Relaxed structures: Sn2GeSi

Biaxial strain was applied to Sn2GeSi in the (001) plane. Positive strain is tensile. Indices refer to the conventional cell of the ordered crystal (Pmm2). On the tetragonal axes of the simpler crystal in which Ge and Sn aren't told apart, (001) is of the type {001}. The atoms and the rest of the lattice relaxed, so that the only stress is the imposed one.

Sn2GeSi (Pmm2), -1.5% biaxial strain in the (001) plane, relaxed in PBEsol (GPAW):
{"group": "Pmm2", "cell": {"a": 4.166, "b": 4.221, "c": 6.168}, "sites": [["Ge", "1c", 0.5, 0, 0.2294], ["Si", "1a", 0, 0, 0.0154], ["Sn", "1b", 0, 0.5, 0.7738], ["Sn", "1d", 0.5, 0.5, 0.4815]]}

Sn2GeSi (Pmm2), +3% biaxial strain in the (001) plane, relaxed in PBEsol (GPAW):
{"group": "Pmm2", "cell": {"a": 4.356, "b": 4.414, "c": 5.914}, "sites": [["Ge", "1c", 0.5, 0, 0.2294], ["Si", "1a", 0, 0, 0.0152], ["Sn", "1b", 0, 0.5, 0.7742], ["Sn", "1d", 0.5, 0.5, 0.4813]]}

Sn2GeSi (Pmm2), +3% biaxial strain in the (001) plane, other dimensions held, relaxed in PBEsol (GPAW):
{"group": "Pmm2", "cell": {"a": 4.356, "b": 4.414, "c": 6.086}, "sites": [["Ge", "1c", 0.5, 0, 0.23], ["Si", "1a", 0, 0, 0.0147], ["Sn", "1b", 0, 0.5, 0.7735], ["Sn", "1d", 0.5, 0.5, 0.4818]]}
